AgInSTe (Cc)

The starting structure is a calculated one from the Open Quantum Materials Database.

HSE06: hybrid DFT (VASP), gave the structure
r2SCAN: meta-GGA DFT (VASP), relaxed for itself
PET-OMat-S+D3(BJ): machine-learned potential, relaxed for itself

Computing times, on virtual CPUs of a shared Intel Xeon server
Method | k-points | One run
HSE06 (VASP) | 3×3×3 | 6.6 min on 12 CPUs
r2SCAN (VASP) | 5×5×5 | 6.9 min on 1 CPU
MS1 (VASP) | 5×5×5 | 6.2 min on 1 CPU
HSE12 (VASP) | 3×3×3 | 2.7 min on 16 CPUs
PET-OMat-S+D3(BJ) | n/a | under 1 s on 1 CPU
One run is the wall time to compute the 8-atom cell from scratch, at fixed geometry with those k-points, plus any analysis of its bands, orbitals and charges, which differs between methods. Semilocal runs correct the energies, forces and stresses of HSE06 (VASP) for a coarse k-mesh, and a single run's time leaves them out.

Spin-orbit coupling is left out of the properties listed below, though the crystal holds Te. The formation energy's elemental references include the S8 molecule. The HSE06 k-mesh is coarse, which can put its gap about 0.05 eV off.

The crystal is monoclinic (Cc). Its primitive cell in POSCAR format:
AgInSTe
1.0
4.3952 -4.4038 0.0022
4.3952 4.4038 0.0022
-4.2375 0 6.0165
S Ag In Te
2 2 2 2
Direct
0.7582 0.5284 0.2504
0.5284 0.7582 0.7504
0.8517 0.151 0.9998
0.151 0.8517 0.4998
0.6477 0.4237 0.4994
0.4237 0.6477 0.9994
0.0258 0.2701 0.7482
0.2701 0.0258 0.2482

Property | HSE06 | r2SCAN | PET-OMat-S+D3(BJ)
Band gap (eV) | 1.16 | 0.63 | n/a
Formation energy (eV/atom) | −0.461 | −0.458 | −0.331
Volume per atom (Å³) | 29.12 | 28.93 | 28.38
Bulk modulus (GPa) | n/a | n/a | 45
Harmonic-mean electron mass (m_e) | n/a | 0.091 | n/a
Harmonic-mean hole mass (m_e) | n/a | 0.22 | n/a

In HSE06 the gap is direct; the valence edge is mainly Te p and Ag d. PBEsol in the program VASP disagrees on the band gap, giving 0.16 eV. Local-orbital LDA in the program SIESTA disagrees on the band gap, giving 0.19 eV.

At 0 K, PBEsol in the program VASP finds no imaginary vibration at the zone centre.